Relaxed structures: Ag4Zn2Si2Se3S5

A uniaxial stress strained Ag4Zn2Si2Se3S5 along [100]. Positive strain is tensile. Indices refer to the conventional cell of the ordered crystal (P1). The atoms and the rest of the lattice relaxed, so that the only stress is the imposed one.

Ag4Zn2Si2Se3S5 (P1), relaxed in r2SCAN:
16
Lattice="6.5027 0.0032 0.0017 0.0227 0.0379 -6.7358 -6.4308 8.0596 -0.0467" pbc="T T T"
Ag 3.252 3.945 -5.844
Se -0.618 4.079 -5.837
Si 3.283 0.104 -5.529
S 5.421 0.202 -5.458
S 2.415 1.846 -4.654
Zn 0.067 2.064 -4.673
Se -3.803 6.27 -4.474
Ag 0.095 6.265 -4.456
Se -0.63 2.2 -2.314
Ag 3.242 2.023 -2.204
S -0.823 5.875 -2.112
Zn -3.165 6.128 -2.083
S 2.187 4.207 -1.417
Si 0.052 4.118 -1.272
Ag -6.356 7.986 -1.037
S -3.825 8.012 -0.884

Ag4Zn2Si2Se3S5 (P1), +1.5% uniaxial strain along [100], relaxed in r2SCAN:
16
Lattice="6.6003 0.0046 0.0011 0.0237 0.0363 -6.7055 -6.5258 8.0135 -0.0442" pbc="T T T"
Ag 3.331 3.914 -5.831
Se -0.633 4.058 -5.803
Si 3.329 0.106 -5.506
S 5.471 0.203 -5.436
S 2.437 1.839 -4.632
Zn 0.074 2.043 -4.65
Se -3.869 6.226 -4.457
Ag 0.123 6.247 -4.437
Se -0.641 2.174 -2.295
Ag 3.323 2.038 -2.198
S -0.85 5.843 -2.106
Zn -3.206 6.087 -2.074
S 2.19 4.186 -1.406
Si 0.05 4.097 -1.264
Ag -6.42 7.918 -1.011
S -3.884 7.973 -0.886

Ag4Zn2Si2Se3S5 (P1), +1.5% uniaxial strain along [100], relaxed in PBEsol:
16
Lattice="6.5425 0.0004 -0.0003 0.0249 0.0287 -6.662 -6.4736 7.8887 -0.0342" pbc="T T T"
Ag 3.292 3.852 -5.799
Se -0.658 4.005 -5.745
Si 3.3 0.097 -5.476
S 5.452 0.169 -5.42
S 2.43 1.839 -4.581
Zn 0.083 2.003 -4.613
Se -3.86 6.089 -4.42
Ag 0.113 6.134 -4.392
Se -0.655 2.101 -2.276
Ag 3.293 1.998 -2.203
S -0.83 5.787 -2.103
Zn -3.173 5.993 -2.052
S 2.197 4.092 -1.378
Si 0.046 4.026 -1.247
Ag -6.363 7.794 -0.977
S -3.879 7.871 -0.892

Ag4Zn2Si2Se3S5 (P1), +3% uniaxial strain along [100], relaxed in r2SCAN:
16
Lattice="6.6978 0.0066 0.0005 0.0248 0.0346 -6.6765 -6.6199 7.9669 -0.0416" pbc="T T T"
Ag 3.408 3.884 -5.817
Se -0.647 4.037 -5.771
Si 3.376 0.109 -5.482
S 5.523 0.202 -5.414
S 2.46 1.832 -4.611
Zn 0.08 2.021 -4.627
Se -3.934 6.181 -4.439
Ag 0.151 6.226 -4.42
Se -0.653 2.15 -2.279
Ag 3.402 2.049 -2.191
S -0.873 5.813 -2.1
Zn -3.247 6.044 -2.064
S 2.194 4.165 -1.396
Si 0.048 4.076 -1.258
Ag -6.484 7.856 -0.988
S -3.942 7.932 -0.887

Ag4Zn2Si2Se3S5 (P1), +3% uniaxial strain along [100], relaxed in PBEsol:
16
Lattice="6.6392 0.0015 -0.0009 0.0259 0.0282 -6.6314 -6.5679 7.846 -0.033" pbc="T T T"
Ag 3.367 3.83 -5.782
Se -0.674 3.983 -5.713
Si 3.348 0.101 -5.45
S 5.505 0.168 -5.398
S 2.455 1.835 -4.558
Zn 0.092 1.981 -4.592
Se -3.926 6.052 -4.4
Ag 0.137 6.114 -4.377
Se -0.67 2.081 -2.262
Ag 3.367 2.003 -2.191
S -0.852 5.76 -2.097
Zn -3.211 5.952 -2.041
S 2.202 4.071 -1.369
Si 0.046 4.008 -1.241
Ag -6.43 7.743 -0.96
S -3.941 7.83 -0.892

Ag4Zn2Si2Se3S5 (P1), +4.5% uniaxial strain along [100], relaxed in r2SCAN:
16
Lattice="6.7954 0.0096 -0.0004 0.026 0.033 -6.6482 -6.713 7.9196 -0.0389" pbc="T T T"
Ag 3.486 3.857 -5.805
Se -0.66 4.015 -5.74
Si 3.423 0.112 -5.459
S 5.574 0.202 -5.393
S 2.485 1.827 -4.59
Zn 0.085 1.999 -4.606
Se -3.997 6.137 -4.42
Ag 0.18 6.205 -4.404
Se -0.665 2.127 -2.263
Ag 3.479 2.057 -2.184
S -0.895 5.784 -2.095
Zn -3.288 6.001 -2.054
S 2.199 4.143 -1.387
Si 0.048 4.056 -1.252
Ag -6.549 7.796 -0.965
S -4 7.89 -0.887

Ag4Zn2Si2Se3S5 (P1), +4.5% uniaxial strain along [100], relaxed in PBEsol:
16
Lattice="6.7359 0.0035 -0.002 0.0273 0.0276 -6.6001 -6.6612 7.8022 -0.0312" pbc="T T T"
Ag 3.442 3.806 -5.767
Se -0.688 3.961 -5.68
Si 3.396 0.105 -5.423
S 5.557 0.169 -5.377
Zn 0.101 1.959 -4.57
S 2.481 1.831 -4.535
Se -3.991 6.012 -4.379
Ag 0.163 6.093 -4.363
Ag 3.441 2.007 -2.178
Se -0.684 2.062 -2.247
S -0.872 5.734 -2.091
Zn -3.249 5.911 -2.029
S 2.208 4.05 -1.361
Si 0.046 3.991 -1.236
Ag -6.497 7.69 -0.943
S -4 7.789 -0.891

Ag4Zn2Si2Se3S5 (P1), +4.5% uniaxial strain along [100], other dimensions held, relaxed in r2SCAN:
16
Lattice="6.7954 0.0034 0.0018 0.0238 0.038 -6.7358 -6.7204 8.0592 -0.0469" pbc="T T T"
Ag 3.46 3.934 -5.867
Se -0.655 4.069 -5.838
Si 3.428 0.113 -5.528
S 5.59 0.199 -5.451
S 2.495 1.845 -4.664
Zn 0.074 2.041 -4.672
Se -4 6.271 -4.479
Ag 0.142 6.28 -4.469
Se -0.661 2.192 -2.304
Ag 3.447 2.074 -2.214
S -0.883 5.874 -2.111
Zn -3.3 6.114 -2.088
S 2.213 4.216 -1.405
Si 0.052 4.127 -1.277
Ag -6.579 7.959 -0.994
S -3.994 8.016 -0.89

Ag4Zn2Si2Se3S5 (P1), +4.5% uniaxial strain along [100], other dimensions held, relaxed in PBEsol:
16
Lattice="6.7359 0 0 0.0253 0.0291 -6.693 -6.6655 7.9317 -0.035" pbc="T T T"
Ag 3.42 3.877 -5.827
Se -0.681 4.012 -5.78
Si 3.401 0.103 -5.5
S 5.575 0.162 -5.442
S 2.492 1.846 -4.611
Zn 0.087 1.996 -4.636
Se -3.992 6.133 -4.441
Ag 0.128 6.161 -4.423
Se -0.68 2.122 -2.286
Ag 3.41 2.026 -2.215
S -0.858 5.82 -2.108
Zn -3.262 6.015 -2.065
S 2.226 4.116 -1.372
Si 0.052 4.057 -1.258
Ag -6.522 7.841 -0.968
S -3.992 7.909 -0.893
